Computed properties of ZrVS4 (P-6m2)

ZrVS4 was built from ZrMoS4 (P-6m2; itself made from MoS2 by substitution) by replacing Mo by V.

The geometry is from PBE+D3(BJ) (GPAW, 550 eV cutoff) under symmetry constraints. Single-point runs followed with r2SCAN (VASP). Values from LDA (our DFT code) follow a separate relaxation.

Computing times, on virtual CPUs of a shared Intel Xeon (Granite Rapids) server
Method | k-points | One run
PBE+D3(BJ) (GPAW) | 12×12×3 | not given
LDA (our DFT code) | 12×12×3 | 59 s on 1 CPU
r2SCAN (VASP) | 12×12×3 | not given
HSE03 (our DFT code) | 7×7×2 | 3 min on 2 CPUs
One run is the wall time to compute the 6-atom cell from scratch, at fixed geometry with those k-points, plus any analysis of its bands, orbitals and charges, which differs between methods.

The density of states is a broadened average over interpolated bands, and can be 20% or more from the value at the Fermi level itself. The orbitals' densities at the program's own Fermi level add up to more than the PBE+D3(BJ) density of states. Two such values in three are over 10% too low, and some by half. In a related crystal, the spin moment per atom still moved on a denser k-mesh. The formation energy's elemental references include the S8 molecule. Bulk ZrVS4 was computed with parallel spins. At its relaxed geometry under PBE+D3(BJ), the lower of two antiparallel starts ends within 15 meV per magnetic atom, so the true order is left open.

The crystal is hexagonal (P-6m2). Its primitive cell in POSCAR format:
ZrVS4
1.0
3.3576 0 0
-1.6788 2.9078 0
0 0 11.6858
S Zr V
4 1 1
Direct
0.6667 0.3333 0.3776
0.3333 0.6667 0.1386
0.6667 0.3333 0.6224
0.3333 0.6667 0.8614
0.6667 0.3333 0
0.3333 0.6667 0.5

Formation energy (eV/atom): PBE+D3(BJ) gives −1.163
Spin moment per atom (μB): PBE+D3(BJ) gives 0.13, r2SCAN gives 0.17, LDA gives 0.07
Volume per atom (Å³): PBE+D3(BJ) gives 19.01, LDA gives 18.31
Density of states at E_F (states/eV per atom): PBE+D3(BJ) gives 0.32, r2SCAN gives 0.17, LDA gives 0.51

It has no band gap in PBE+D3(BJ), and the states at the Fermi level are mainly V d. Local-orbital vdW-DF in the program SIESTA disagrees on the volume per atom, giving 21.99 Å³.